Relaxed structures: HfN

One point defect at a time was put into HfN: N vacancy; Hf vacancy; B interstitial. The perfect cell has 32 atoms. Its lattice was held, and the atoms relaxed.

A neutral B interstitial in HfN (Fm-3m), 32-atom cell, relaxed in PBEsol (VASP):
{"group": "R3m", "cell": {"a": 12.701, "c": 7.778}, "sites": [["B", "3a", 0, 0, 0.0004], ["Hf", "3a", 0, 0, 0.5344], ["Hf", "9b", 0.0002, 0.5001, 0.5084], ["Hf", "9b", 0.0824, 0.1647, 0.1796], ["Hf", "9b", 0.1803, 0.0901, 0.8447], ["Hf", "18c", 0.0841, 0.4141, 0.1714], ["N", "3a", 0, 0, 0.8111], ["N", "9b", 0.0025, 0.5013, 0.0086], ["N", "9b", 0.0929, 0.1858, 0.663], ["N", "9b", 0.1629, 0.0815, 0.3484], ["N", "18c", 0.0815, 0.4146, 0.6741]]}
